Relaxed structures: MnFeGaAs

Films of MnFeGaAs with (001) faces were cut to different thicknesses. Each has the bulk's composition, and bare surfaces. Indices refer to the conventional cell of the ordered crystal (P21). The in-plane lattice was held at the bulk's, and all atoms relaxed.

The (001) surface of MnFeGaAs (P21), 9.4 Å film, spin-polarized, relaxed in PBEsol (doubtful):
16
Lattice="4.628 0 0 0 4.6396 0 0 0 21.0357" pbc="T T F"
Ga 3.214 0.632 6.483
As 1.849 2.961 6.576
Fe 4.221 3.012 7.085
Mn 0.807 0.632 7.52
Mn 2.714 3.931 8.714
As 3.688 1.637 9.026
Ga 0.502 3.947 9.7
Fe 1.518 1.513 9.9
Fe 3.832 2.58 11.136
Ga 2.816 0.145 11.336
As 1.374 2.456 12.009
Mn 0.4 0.162 12.321
Mn 3.121 3.461 13.516
Fe 1.907 1.081 13.951
As 4.163 1.132 14.46
Ga 0.9 3.461 14.553

The (001) surface of MnFeGaAs (P21), 14.1 Å film, spin-polarized, relaxed in PBEsol:
24
Lattice="4.628 0 0 0 4.6396 0 0 0 25.7208" pbc="T T F"
Ga 3.196 0.633 6.42
As 1.787 3.014 6.626
Fe 4.137 2.972 6.906
Mn 0.771 0.629 7.543
Mn 2.832 3.985 8.682
As 3.768 1.713 8.989
Ga 0.624 3.908 9.716
Fe 1.59 1.528 9.908
Ga 2.985 0.092 11.179
Fe 3.957 2.509 11.257
As 1.527 2.447 12.068
Mn 0.593 0.193 12.267
Mn 2.907 3.718 13.454
As 3.841 1.464 13.653
Fe 1.643 1.402 14.464
Ga 0.671 3.819 14.542
Fe 3.904 2.383 15.813
Ga 2.938 0.003 16.005
As 1.454 2.197 16.731
Mn 0.518 4.565 17.039
Mn 3.085 3.282 18.178
Fe 1.823 0.939 18.814
As 4.101 0.896 19.095
Ga 0.882 3.277 19.301
